Relaxed structures: La2Ir2Cu

In La2Ir2Cu, every Cu atom was replaced by Ni, Ag or Au. Each began in the structure of La2Ir2Cu, and the atoms and the lattice relaxed within its symmetry.

La2Ir2Ag (Immm), relaxed in PBEsol:
{"group": "Immm", "cell": {"a": 4.537, "b": 5.798, "c": 8.331}, "sites": [["Ag", "2b", 0, 0.5, 0.5], ["Ir", "4g", 0, 0.2716, 0], ["La", "4i", 0, 0, 0.2952]]}

La2Ir2Au (Immm), relaxed in PBEsol:
{"group": "Immm", "cell": {"a": 4.562, "b": 5.722, "c": 8.37}, "sites": [["Au", "2b", 0, 0.5, 0.5], ["Ir", "4g", 0, 0.2703, 0], ["La", "4i", 0, 0, 0.2953]]}

La2Ir2Ag (Immm), held on the lattice of La2Ir2Cu, relaxed in r2SCAN:
{"group": "Immm", "cell": {"a": 4.313, "b": 5.818, "c": 8.523}, "sites": [["Ag", "2b", 0, 0.5, 0.5], ["Ir", "4g", 0, 0.2727, 0], ["La", "4i", 0, 0, 0.2969]]}

La2Ir2Ag (Immm), held on the lattice of La2Ir2Cu, relaxed in PBEsol:
{"group": "Immm", "cell": {"a": 4.282, "b": 5.72, "c": 8.45}, "sites": [["Ag", "2b", 0, 0.5, 0.5], ["Ir", "4g", 0, 0.2706, 0], ["La", "4i", 0, 0, 0.297]]}
